Computed properties of Zr2CoNi2PdGe3 (Amm2)

This crystal was derived from Ti2CoPd3Ge3 (Amm2; itself made from TiPdGe by substitution) by replacing Ti by Zr, then replacing 66.7% of the Pd by Ni in an ordered pattern.

r2SCAN: meta-GGA DFT (our DFT code), gave the structure
HSE06: hybrid DFT (our DFT code), relaxed for itself
PBEsol: plane-wave DFT (our DFT code), relaxed for itself
PET-OMat-S: machine-learned potential, relaxed for itself

Computing times, on virtual CPUs of a shared AMD EPYC server
Method | k-points | One run
r2SCAN (our DFT code) | 8×6×6 | 2 min on 1 CPU
r2SCAN (VASP) | 8×6×6 | not given
PBEsol (our DFT code) | 8×6×6 | 71 s on 1 CPU
rSCAN (VASP) | 8×6×6 | not given
MGGAC (VASP) | 8×6×6 | not given
HSE06 (our DFT code) | 8×6×6 | 1.8 min on 8 CPUs
HSE12s (our DFT code) | 8×6×6 | 2.5 min on 8 CPUs
PET-OMat-S | n/a | under 1 s on 1 CPU
One run is the wall time to compute the 9-atom cell from scratch, at fixed geometry with those k-points, plus any analysis of its bands, orbitals and charges, which differs between methods.

The properties listed below are for a state with no moment on Co or Ni. HSE06 tends to make a metal's bands too wide and its moments too large, so a GGA is often nearer to measurement. The density of states is a broadened average over interpolated bands, and can be 20% or more from the value at the Fermi level itself.

{"space_group": "Amm2 (No. 38)", "abc_angstrom": [3.954, 10.058, 6.66], "angles": [90, 90, 90], "sites": [["Zr", "4d", 0, 0.2921, 0.268], ["Co", "2a", 0, 0, 0.4745], ["Ge", "4e", 0.5, 0.1438, 0.4644], ["Ge", "2a", 0, 0, 0.0912], ["Pd", "2b", 0.5, 0, 0.774], ["Ni", "4e", 0.5, 0.1361, 0.0977]]}

Property | Method and value
Formation energy (eV/atom) | r2SCAN gives −0.570, HSE06 gives −0.590, PBEsol gives −0.655, PET-OMat-S gives −0.582
Volume per atom (Å³) | r2SCAN gives 14.72, HSE06 gives 14.61, PBEsol gives 14.46, PET-OMat-S gives 15.04
Bulk modulus (GPa) | PET-OMat-S gives 152
Density of states within 0.4 eV of E_F (states/eV per atom) | r2SCAN gives 0.62, HSE06 gives 0.43, PBEsol gives 0.67

It has no band gap in r2SCAN, and the states at the Fermi level are mainly Zr d, Co d and Ni d. It has none in HSE06 or HSE12s either.

At 0 K, PET-OMat-S finds no imaginary vibration in a supercell of 72 atoms.